Relaxed structures: Fe4Co

The outermost plane of Fe on both faces of a (100) film of Fe4Co was replaced by Mn or Ru. The film has 10 atoms in its cell. They relaxed, at the in-plane lattice that an earlier step gave it.

A (100) film of Fe4Co, about 11 Å thick ({211} on the underlying cubic axes), spin-polarized, relaxed in PBEsol (Quantum ESPRESSO):
10
Lattice="3.9562 0 0 0 2.4293 0 0 0 23.2795" pbc="T T F"
Fe 0 2.293 6.56
Fe 1.978 0.837 7.593
Co 0 1.621 8.778
Fe 1.978 0.005 9.905
Fe 0 0.818 11.077
Fe 1.978 1.621 12.202
Fe 0 0.004 13.375
Co 1.978 0.818 14.502
Fe 0 1.602 15.687
Fe 1.978 0.146 16.719

A (100) film of Fe4Co, about 11 Å thick ({211} on the underlying cubic axes), with Mn for the outermost Fe, spin-polarized, relaxed in PBEsol (Quantum ESPRESSO):
10
Lattice="3.9562 0 0 0 2.4293 0 0 0 23.1329" pbc="T T F"
Mn 0 2.21 6.401
Fe 1.978 0.856 7.549
Co 0 1.592 8.713
Fe 1.978 2.428 9.842
Fe 0 0.814 10.999
Fe 1.978 1.625 12.134
Fe 0 0.011 13.291
Co 1.978 0.847 14.42
Fe 0 1.583 15.584
Mn 1.978 0.229 16.732

A (100) film of Fe4Co, about 11 Å thick ({211} on the underlying cubic axes), with Ru for the outermost Fe, spin-polarized, relaxed in PBEsol (Quantum ESPRESSO):
10
Lattice="3.9562 0 0 0 2.4293 0 0 0 23.1329" pbc="T T F"
Ru 0 1.863 6.34
Fe 1.978 0.669 7.45
Co 0 1.662 8.748
Fe 1.978 2.426 9.817
Fe 0 0.822 11.01
Fe 1.978 1.617 12.123
Fe 0 0.013 13.316
Co 1.978 0.777 14.385
Fe 0 1.77 15.683
Ru 1.978 0.576 16.793
